Relaxed structures: GdErV2O8

Shear strain was applied to GdErV2O8 between [110] and [001]. The strain is the decrease of the right angle between them, in hundredths of a radian. Only the atoms relaxed in the strained cells.

GdErV2O8 (I-4m2), +1.2% shear strain between [110] and [001], spin-polarized, relaxed in PBE:
{"group": "C2", "cell": {"a": 6.33, "b": 10.221, "c": 5.979, "beta": 121.27}, "sites": [["Er", "2b", 0, 0.7507, 0.5], ["Gd", "2a", 0, 0.5003, 0], ["O", "4c", 0.0792, 0.9083, 0.8143], ["O", "4c", 0.0823, 0.3402, 0.3166], ["O", "4c", 0.2342, 0.6583, 0.3195], ["O", "4c", 0.2367, 0.5927, 0.8157], ["V", "2a", 0, 0.001, 0], ["V", "2b", 0, 0.2487, 0.5]]}

GdErV2O8 (I-4m2), +3.6% shear strain between [110] and [001], spin-polarized, relaxed in PBE:
{"group": "C2", "cell": {"a": 6.331, "b": 10.221, "c": 5.915, "beta": 120.27}, "sites": [["Er", "2b", 0, 0.7505, 0.5], ["Gd", "2a", 0, 0.5008, 0], ["O", "4c", 0.0795, 0.9083, 0.8137], ["O", "4c", 0.0827, 0.3399, 0.316], ["O", "4c", 0.235, 0.6582, 0.32], ["O", "4c", 0.2379, 0.5932, 0.8174], ["V", "2a", 0, 0.0022, 0], ["V", "2b", 0, 0.2473, 0.5]]}
